Relaxed structures: AgAl7

In AgAl7, every Ag atom was replaced by Ru or Ir. Each began in the structure of AgAl7, and the atoms and the lattice relaxed within its symmetry.

AgAl7 (Cmmm), relaxed in PBEsol (VASP):
{"group": "Cmmm", "cell": {"a": 5.689, "b": 8.05, "c": 5.688}, "sites": [["Ag", "2a", 0, 0, 0], ["Al", "2b", 0, 0.5, 0], ["Al", "2c", 0, 0.5, 0.5], ["Al", "2d", 0, 0, 0.5], ["Al", "8m", 0.25, 0.25, 0.2516]]}

AgAl7 (Cmmm), relaxed in LDA (Quantum ESPRESSO):
{"group": "Cmmm", "cell": {"a": 5.631, "b": 7.989, "c": 5.629}, "sites": [["Ag", "2a", 0, 0, 0], ["Al", "2b", 0, 0.5, 0], ["Al", "2c", 0, 0.5, 0.5], ["Al", "2d", 0, 0, 0.5], ["Al", "8m", 0.25, 0.25, 0.2514]]}

AgAl7 (Cmmm), relaxed in BEEF-vdW (VASP):
{"group": "Cmmm", "cell": {"a": 5.729, "b": 8.111, "c": 5.732}, "sites": [["Ag", "2a", 0, 0, 0], ["Al", "2b", 0, 0.5, 0], ["Al", "2c", 0, 0.5, 0.5], ["Al", "2d", 0, 0, 0.5], ["Al", "8m", 0.25, 0.25, 0.2535]]}

RuAl7 (Cmmm), relaxed in PBEsol (VASP):
{"group": "Cmmm", "cell": {"a": 5.464, "b": 7.885, "c": 5.588}, "sites": [["Al", "2b", 0, 0.5, 0], ["Al", "2c", 0, 0.5, 0.5], ["Al", "2d", 0, 0, 0.5], ["Al", "8m", 0.25, 0.25, 0.2427], ["Ru", "2a", 0, 0, 0]]}

RuAl7 (Cmmm), relaxed in BEEF-vdW (VASP):
{"group": "Cmmm", "cell": {"a": 5.499, "b": 7.935, "c": 5.608}, "sites": [["Al", "2b", 0, 0.5, 0], ["Al", "2c", 0, 0.5, 0.5], ["Al", "2d", 0, 0, 0.5], ["Al", "8m", 0.25, 0.25, 0.2441], ["Ru", "2a", 0, 0, 0]]}

IrAl7 (Cmmm), relaxed in PBEsol (VASP):
{"group": "Cmmm", "cell": {"a": 5.475, "b": 7.858, "c": 5.613}, "sites": [["Al", "2b", 0, 0.5, 0], ["Al", "2c", 0, 0.5, 0.5], ["Al", "2d", 0, 0, 0.5], ["Al", "8m", 0.25, 0.25, 0.2446], ["Ir", "2a", 0, 0, 0]]}

IrAl7 (Cmmm), relaxed in LDA (Quantum ESPRESSO):
{"group": "Cmmm", "cell": {"a": 5.421, "b": 7.798, "c": 5.572}, "sites": [["Al", "2b", 0, 0.5, 0], ["Al", "2c", 0, 0.5, 0.5], ["Al", "2d", 0, 0, 0.5], ["Al", "8m", 0.25, 0.25, 0.2446], ["Ir", "2a", 0, 0, 0]]}

IrAl7 (Cmmm), relaxed in BEEF-vdW (VASP):
{"group": "Cmmm", "cell": {"a": 5.511, "b": 7.902, "c": 5.634}, "sites": [["Al", "2b", 0, 0.5, 0], ["Al", "2c", 0, 0.5, 0.5], ["Al", "2d", 0, 0, 0.5], ["Al", "8m", 0.25, 0.25, 0.2459], ["Ir", "2a", 0, 0, 0]]}
